Relaxed structures: GeBiInTe4

In GeBiInTe4, every Bi atom was replaced by Sc, Ga or As. Each began in the structure of GeBiInTe4, and the atoms and the lattice relaxed within its symmetry.

GeScInTe4 (I-4m2), unstable to distortion according to a learned potential, relaxed in PBEsol (GPAW):
{"group": "I-4m2", "cell": {"a": 5.839, "c": 11.874}, "sites": [["Ge", "2a", 0, 0, 0], ["In", "2b", 0, 0, 0.5], ["Sc", "2d", 0, 0.5, 0.75], ["Te", "4e", 0, 0, 0.2432], ["Te", "4f", 0, 0.5, 0.5044]]}
